Monoclinic Sr2FeNbO6 from first principles

The starting structure is a calculated one from the Alexandria database (agm004941038).

Method
Structure relaxed by HSE06 in our DFT code. Relaxed separately: r2SCAN (our DFT code) and r2SCAN+rVV10 (our DFT code).

Computing times, on virtual CPUs of a shared AMD EPYC server
Method | k-points | One run
HSE06 (our DFT code) | 5×4×3 | 94 s on 6 CPUs
HSE06 (VASP) | 3×3×2 | not given
r2SCAN (our DFT code) | 5×4×3 | 1.7 min on 2 CPUs
r2SCAN+rVV10 (our DFT code) | 5×4×3 | 68 s on 2 CPUs
HISS (our DFT code) | 3×3×2 | 95 s on 2 CPUs
PBEsol+DMFT (w2dynamics) | 6×6×4 | not given
One run is the wall time to compute the 20-atom cell from scratch, at fixed geometry with those k-points, plus any analysis of its bands, orbitals and charges, which differs between methods. Semilocal runs correct the energies, forces and stresses of HSE06 (VASP) and HISS (our DFT code) for a coarse k-mesh, and a single run's time leaves them out. DMFT's k-points and times are for primitive cells, which can have fewer atoms, and one run covers its bands and all the iterations of its loop.

Bulk Sr2FeNbO6 was computed with parallel spins. At its relaxed geometry under PBEsol, one antiparallel start ends about 30 meV per magnetic atom lower, so the moment, gap and stability given are not the ground state's.

Structure
data_Sr2FeNbO6
_symmetry_space_group_name_H-M 'P21/c'
_symmetry_Int_Tables_number 14
_cell_length_a 5.614
_cell_length_b 5.598
_cell_length_c 9.699
_cell_angle_alpha 90
_cell_angle_beta 125.36
_cell_angle_gamma 90
loop_
_atom_site_label
_atom_site_fract_x
_atom_site_fract_y
_atom_site_fract_z
O1 0.2145 0.2332 0.4759
O2 0.7571 0.238 0.0243
O3 0.2996 0.0035 0.2528
Fe1 0 0 0
Sr1 0.2474 0.4909 0.2497
Nb1 0.5 0 0.5

Stability
At 0 K, PBEsol in our DFT code finds no imaginary vibration at the zone centre. The machine-learned potential PET-OMat-S relaxes the crystal into a higher symmetry, or very nearly so.

Properties
Property | Method and value
Band gap (eV) | HSE06 gives 2.77, r2SCAN gives 1.02, r2SCAN+rVV10 gives 0.98
Formation energy (eV/atom) | HSE06 gives −2.744, r2SCAN gives −2.868, r2SCAN+rVV10 gives −2.930
Spin moment per atom (μB) | HSE06 gives 0.50, r2SCAN gives 0.50, r2SCAN+rVV10 gives 0.50
Volume per atom (Å³) | HSE06 gives 12.43, r2SCAN gives 12.51, r2SCAN+rVV10 gives 12.40

In HSE06 the conduction edge is mainly Fe d and Nb d. PBEsol in our DFT code disagrees on the band gap, giving 0.00 eV. The hybrid HISS in our DFT code disagrees on the band gap, giving 3.72 eV. Dynamical mean-field theory (PBEsol+DMFT in w2dynamics; U = 7.2 eV and J = 0.82 eV on Fe d; a static U of 8 eV on O p) describes the paramagnet at 600 K. Such results depend on U and J, and a gap is typically 0.6 eV off. The paramagnet is an insulator, whose states are 43% Fe d just below the gap and 2% just above. It has a gap of about 2.6 eV and unscreened d moments of up to 4.7 μB.

Experiment
A sample of this composition has been made, with a cell that fits I4/m (Tao et al., 2004).